Relaxed structures: Pb2ZrTiO6

In Pb2ZrTiO6 at 9 GPa, every Ti atom was replaced by Nb, Sn or Hf. Each began in the structure of Pb2ZrTiO6, and the atoms and the lattice relaxed at 9 GPa within its symmetry.

Pb2ZrNbO6 (P4/mmm), at 9 GPa, relaxed in PBE (VASP):
{"group": "P4/mmm", "cell": {"a": 4.068, "c": 8.145}, "sites": [["Nb", "1c", 0.5, 0.5, 0], ["O", "2e", 0, 0.5, 0.5], ["O", "2f", 0, 0.5, 0], ["O", "2h", 0.5, 0.5, 0.2441], ["Pb", "2g", 0, 0, 0.2513], ["Zr", "1d", 0.5, 0.5, 0.5]]}

Pb2ZrSnO6 (P4/mmm), at 9 GPa, relaxed in PBE (VASP):
{"group": "P4/mmm", "cell": {"a": 4.098, "c": 8.119}, "sites": [["O", "2e", 0, 0.5, 0.5], ["O", "2f", 0, 0.5, 0], ["O", "2h", 0.5, 0.5, 0.247], ["Pb", "2g", 0, 0, 0.2466], ["Sn", "1c", 0.5, 0.5, 0], ["Zr", "1d", 0.5, 0.5, 0.5]]}

Pb2ZrHfO6 (P4/mmm), at 9 GPa, relaxed in PBE (VASP):
{"group": "P4/mmm", "cell": {"a": 4.101, "c": 8.203}, "sites": [["Hf", "1c", 0.5, 0.5, 0], ["O", "2e", 0, 0.5, 0.5], ["O", "2f", 0, 0.5, 0], ["O", "2h", 0.5, 0.5, 0.2485], ["Pb", "2g", 0, 0, 0.2489], ["Zr", "1d", 0.5, 0.5, 0.5]]}
